Relaxed structures: TaB2

Films of TaB2 were cut with (100) or (110) faces. Each has the bulk's composition, and bare surfaces. The in-plane lattice was held at the bulk's, and all atoms relaxed.

The (110) surface of TaB2 (I41/amd), 11.2 Å film, relaxed in r2SCAN:
30
Lattice="4.5126 0 0 -2.2563 5.363 0 0 0 23.1137" pbc="T T F"
B 1.115 1.838 6.515
B 1.142 3.525 6.515
Ta -1.128 2.682 6.672
B 2.239 0.859 7.391
B 0.017 4.504 7.391
Ta 0 0 7.611
B 3.375 1.782 8.75
Ta 1.128 2.682 8.786
B -1.119 3.581 8.75
Ta 2.256 0 9.864
B -0.002 0.89 9.856
B 2.258 4.473 9.856
B 1.13 1.792 11.016
Ta -1.128 2.682 10.995
B 1.127 3.571 11.016
Ta 0 0 12.119
B 2.255 0.889 12.097
B 0.002 4.474 12.097
Ta 1.128 2.682 13.25
B 3.386 1.791 13.258
B -1.13 3.572 13.258
Ta 2.256 0 14.328
B 0.009 0.9 14.363
B 2.247 4.463 14.363
Ta -1.128 2.682 15.503
B 1.145 1.823 15.723
B 1.111 3.54 15.723
Ta 0 0 16.442
B 2.27 0.843 16.599
B -0.013 4.52 16.599

The (110) surface of TaB2 (I41/amd), 11.2 Å film, relaxed in PBEsol:
30
Lattice="4.495 0 0 -2.2475 5.3562 0 0 0 23.1137" pbc="T T F"
B 1.109 1.833 6.538
B 1.138 3.523 6.538
Ta -1.124 2.678 6.687
B 2.233 0.861 7.425
B 0.014 4.495 7.425
Ta 0 0 7.628
B 3.361 1.778 8.758
Ta 1.124 2.678 8.797
B -1.113 3.578 8.758
Ta 2.247 0 9.867
B -0.002 0.89 9.863
B 2.249 4.467 9.863
B 1.125 1.789 11.017
Ta -1.124 2.678 10.998
B 1.123 3.568 11.017
Ta 0 0 12.116
B 2.247 0.89 12.097
B 0.001 4.467 12.097
Ta 1.124 2.678 13.246
B 3.373 1.788 13.251
B -1.125 3.568 13.251
Ta 2.247 0 14.317
B 0.011 0.9 14.356
B 2.237 4.456 14.356
Ta -1.124 2.678 15.485
B 1.138 1.817 15.689
B 1.11 3.54 15.689
Ta 0 0 16.427
B 2.262 0.845 16.576
B -0.014 4.512 16.576
